Magnetic moments of NaCr3O6 (Cc)

The starting structure is that of LiCo3O6 (Cc), with Co replaced by Cr, and Li replaced by Na.

Method
VASP relaxed the atoms and the lattice in PBE+U, with PBE PAW potentials (O, Na_pv, Cr_pv), a 520 eV cutoff, Gaussian smearing of 0.05 eV, U = 3.7 eV on Cr d and 5×5×2 k-points along the computed cell's own vectors. r2SCAN was run once at that geometry, with no U, from the same starting spins. Its potential for Cr has the 3p shell in the core. The spins are collinear and spin–orbit coupling is left out, so no moment has an orbital part. An atom's moment is the part within a sphere round it, so the atoms' moments needn't add up to the cell's. In a test, such moments on V to Ni lay typically 0.2 to 0.4 μB from measured ordered moments. In a test, a search of spin orders like the one below ended with antiparallel spins for three in four known antiferromagnets, and with parallel ones for seven in eight ferromagnets.

Computing times, on virtual CPUs of a shared Intel Xeon server
Method | k-points | Work | Runs | Total CPU time
PBE+U (VASP) | 5×5×2 | 1 cell of 20 atoms, relaxed | 9 | 8.4 h
r2SCAN (VASP) | 5×5×2 | 1 cell of 20 atoms, fixed geometry | 1 | 50 min
A total includes any relaxation, mostly from another method's geometry, and further runs for band edges, spin states, other properties or references, whose cells and meshes can differ.

The PBE+U formation energy is against the pure elements, each relaxed by the same method but with no U on Cr. It includes the fitted corrections of Wang et al. (2021) that the Materials Project uses: −0.687 eV for each O and −1.999 eV for each Cr. In a test on known compounds, such values lay typically 0.05 eV per atom from measured enthalpies, and over 0.18 in one case of ten. It doesn't show whether the crystal is stable against other compounds.

Structure
The crystal is monoclinic, Cc (No. 9), with a = 8.896 Å, b = 5.058 Å, c = 11.988 Å, β = 105.5°. These and the sites are of the conventional cell, and the computed one has 20 atoms.

Element | Site | Position | Spin moment in PBE+U (μB) | Spin moment in r2SCAN (μB)
O | 4a | 0.2804, 0.2605, 0.0839 | −0.07 | −0.07
O | 4a | 0.2136, 0.0860, 0.4124 | −0.06 | −0.07
O | 4a | 0.4421, 0.7415, 0.0876 | −0.05 | −0.07
O | 4a | 0.1152, 0.2385, 0.5860 | −0.07 | −0.08
O | 4a | 0.0573, 0.5887, 0.4143 | −0.07 | −0.09
O | 4a | 0.3927, 0.5635, 0.4115 | −0.06 | −0.06
Na | 4a | 0.4902, 0.4188, 0.2469 | 0.00 | 0.00
Cr | 4a | 0.0866, 0.0851, 0.0071 | 2.17 | 2.32
Cr | 4a | 0.4160, 0.0861, 0.9962 | 2.93 | 2.68
Cr | 4a | 0.2490, 0.4092, 0.4941 | 2.19 | 2.35

Results
Property | Method and value
Net spin moment of the 20-atom cell | PBE+U gives 14.00 μB, r2SCAN gives 14.00 μB
Formation energy | PBE+U gives −2.102 eV/atom
Volume | PBE+U gives 13.00 Å³ per atom

In PBE+U the state given has parallel spins, and a gap at the computed k-points. Its spins started with sizes of 4 μB on Cr. The crystal was first relaxed from a start with parallel spins, and two other patterns of signs were then tried at that geometry. The first state is the one given. The nearest other had antiparallel spins that cancel, and lay 16 meV per atom of Cr above it. An order that wasn't tried may lie lower. The relaxation kept the symmetry of the atoms and their starting spins. Any distortions of under 0.02 Å were then averaged out.